Trigonal In4Sn4BiSb3 from first principles

In4Sn4BiSb3 was built from InSnSb (P3m1) by replacing 25% of the Sb by Bi in an ordered pattern.

Method
We optimised the atoms and lattice with plane-wave r2SCAN in VASP, keeping the symmetry. We then ran the hybrid HSE06 (VASP) on the result. For comparison we relaxed it with PBEsol (GPAW) and the machine-learned potential MACE-MPA-0.

Computing times, on virtual CPUs of a shared Intel Xeon server
Method | k-points | One run
r2SCAN (VASP) | 6×4×4 | not given
PBEsol (GPAW) | 6×4×4 | 2.4 min on 6 CPUs
HSE06 (VASP) | 6×4×4 | not given
MACE-MPA-0 | n/a | under 1 s on 1 CPU
One run is the wall time to compute the 12-atom cell from scratch, at fixed geometry with those k-points, plus any analysis of its bands, orbitals and charges, which differs between methods. HSE06 (VASP) takes its exact exchange from every second k-point along each axis.

HSE06 tends to make a metal's bands too wide and its moments too large, so a GGA is often nearer to measurement. The density of states is a broadened average over interpolated bands, and can be 20% or more from the value at the Fermi level itself.

Structure
{"space_group": "P3m1 (No. 156)", "abc_angstrom": [8.672, 8.672, 5.49], "angles": [90, 90, 120], "sites": [["In", "3d", 0.1708, 0.3416, 0.0065], ["In", "1c", 0.6667, 0.3333, 0.9989], ["Sn", "3d", 0.3394, 0.1697, 0.3568], ["Sn", "1b", 0.3333, 0.6667, 0.3704], ["Bi", "1a", 0, 0, 0.6617], ["Sb", "3d", 0.5011, 0.0022, 0.662]]}

Stability
At 0 K, MACE-MPA-0 finds a vibration that is very soft or unstable.

Properties
Property | Method and value
Formation energy (eV/atom) | r2SCAN gives 0.006, PBEsol gives −0.001, MACE-MPA-0 gives 0.006
Volume per atom (Å³) | r2SCAN gives 29.80, PBEsol gives 28.48, MACE-MPA-0 gives 30.40
Bulk modulus (GPa) | MACE-MPA-0 gives 30
Density of states within 0.4 eV of E_F (states/eV per atom) | r2SCAN gives 0.38, HSE06 gives 0.33, PBEsol gives 0.43

It has no band gap in r2SCAN. It has none in HSE06 either.